Relaxed structures: AgCu7

In AgCu7, every Cu atom was replaced by Co or Ni. Each began in the structure of AgCu7, and the atoms and the lattice relaxed within its symmetry.

AgCu7 (P4/mmm), relaxed in r2SCAN:
{"group": "P4/mmm", "cell": {"a": 2.633, "c": 14.084}, "sites": [["Ag", "1b", 0, 0, 0.5], ["Cu", "1a", 0, 0, 0], ["Cu", "2g", 0, 0, 0.2378], ["Cu", "2h", 0.5, 0.5, 0.1189], ["Cu", "2h", 0.5, 0.5, 0.3568]]}

AgCu7 (P4/mmm), relaxed in PBEsol:
{"group": "P4/mmm", "cell": {"a": 2.617, "c": 14.052}, "sites": [["Ag", "1b", 0, 0, 0.5], ["Cu", "1a", 0, 0, 0], ["Cu", "2g", 0, 0, 0.2388], ["Cu", "2h", 0.5, 0.5, 0.1194], ["Cu", "2h", 0.5, 0.5, 0.3582]]}

AgCu7 (P4/mmm), relaxed in r2SCAN+rVV10:
{"group": "P4/mmm", "cell": {"a": 2.621, "c": 14.022}, "sites": [["Ag", "1b", 0, 0, 0.5], ["Cu", "1a", 0, 0, 0], ["Cu", "2g", 0, 0, 0.2381], ["Cu", "2h", 0.5, 0.5, 0.119], ["Cu", "2h", 0.5, 0.5, 0.3571]]}

AgCu7 (P4/mmm), relaxed in HSE06:
{"group": "P4/mmm", "cell": {"a": 2.684, "c": 14.157}, "sites": [["Ag", "1b", 0, 0, 0.5], ["Cu", "1a", 0, 0, 0], ["Cu", "2g", 0, 0, 0.2389], ["Cu", "2h", 0.5, 0.5, 0.1196], ["Cu", "2h", 0.5, 0.5, 0.3583]]}

AgCu7 (P4/mmm), relaxed in HSE12s:
{"group": "P4/mmm", "cell": {"a": 2.712, "c": 14.067}, "sites": [["Ag", "1b", 0, 0, 0.5], ["Cu", "1a", 0, 0, 0], ["Cu", "2g", 0, 0, 0.2386], ["Cu", "2h", 0.5, 0.5, 0.1194], ["Cu", "2h", 0.5, 0.5, 0.3581]]}

AgCo7 (P4/mmm), spin-polarized, relaxed in PBEsol (doubtful: two programs disagree under PBEsol):
{"group": "P4/mmm", "cell": {"a": 2.526, "c": 14.09}, "sites": [["Ag", "1b", 0, 0, 0.5], ["Co", "1a", 0, 0, 0], ["Co", "2g", 0, 0, 0.2378], ["Co", "2h", 0.5, 0.5, 0.1179], ["Co", "2h", 0.5, 0.5, 0.3522]]}

AgCo7 (P4/mmm), spin-polarized, relaxed in r2SCAN+rVV10:
{"group": "P4/mmm", "cell": {"a": 2.552, "c": 14.211}, "sites": [["Ag", "1b", 0, 0, 0.5], ["Co", "1a", 0, 0, 0], ["Co", "2g", 0, 0, 0.2361], ["Co", "2h", 0.5, 0.5, 0.1182], ["Co", "2h", 0.5, 0.5, 0.3516]]}

AgNi7 (P4/mmm), spin-polarized, relaxed in PBEsol (doubtful: two programs disagree under PBEsol):
{"group": "P4/mmm", "cell": {"a": 2.529, "c": 13.996}, "sites": [["Ag", "1b", 0, 0, 0.5], ["Ni", "1a", 0, 0, 0], ["Ni", "2g", 0, 0, 0.2378], ["Ni", "2h", 0.5, 0.5, 0.1191], ["Ni", "2h", 0.5, 0.5, 0.3543]]}

AgNi7 (P4/mmm), spin-polarized, relaxed in r2SCAN+rVV10:
{"group": "P4/mmm", "cell": {"a": 2.527, "c": 14.082}, "sites": [["Ag", "1b", 0, 0, 0.5], ["Ni", "1a", 0, 0, 0], ["Ni", "2g", 0, 0, 0.2376], ["Ni", "2h", 0.5, 0.5, 0.1189], ["Ni", "2h", 0.5, 0.5, 0.3536]]}

AgNi7 (P4/mmm), held on the lattice of AgCu7, spin-polarized, relaxed in r2SCAN:
{"group": "P4/mmm", "cell": {"a": 2.633, "c": 14.084}, "sites": [["Ag", "1b", 0, 0, 0.5], ["Ni", "1a", 0, 0, 0], ["Ni", "2g", 0, 0, 0.2361], ["Ni", "2h", 0.5, 0.5, 0.118], ["Ni", "2h", 0.5, 0.5, 0.3502]]}

AgNi7 (P4/mmm), held on the lattice of AgCu7, spin-polarized, relaxed in PBEsol:
{"group": "P4/mmm", "cell": {"a": 2.617, "c": 14.052}, "sites": [["Ag", "1b", 0, 0, 0.5], ["Ni", "1a", 0, 0, 0], ["Ni", "2g", 0, 0, 0.2364], ["Ni", "2h", 0.5, 0.5, 0.1184], ["Ni", "2h", 0.5, 0.5, 0.3515]]}

AgNi7 (P4/mmm), held on the lattice of AgCu7, spin-polarized, relaxed in r2SCAN+rVV10:
{"group": "P4/mmm", "cell": {"a": 2.621, "c": 14.021}, "sites": [["Ag", "1b", 0, 0, 0.5], ["Ni", "1a", 0, 0, 0], ["Ni", "2g", 0, 0, 0.2365], ["Ni", "2h", 0.5, 0.5, 0.1182], ["Ni", "2h", 0.5, 0.5, 0.3511]]}

AgNi7 (P4/mmm), held on the lattice of AgCu7, spin-polarized, relaxed in HSE12s (doubtful):
{"group": "P4/mmm", "cell": {"a": 2.712, "c": 14.067}, "sites": [["Ag", "1b", 0, 0, 0.5], ["Ni", "1a", 0, 0, 0], ["Ni", "2g", 0, 0, 0.2435], ["Ni", "2h", 0.5, 0.5, 0.1223], ["Ni", "2h", 0.5, 0.5, 0.3612]]}
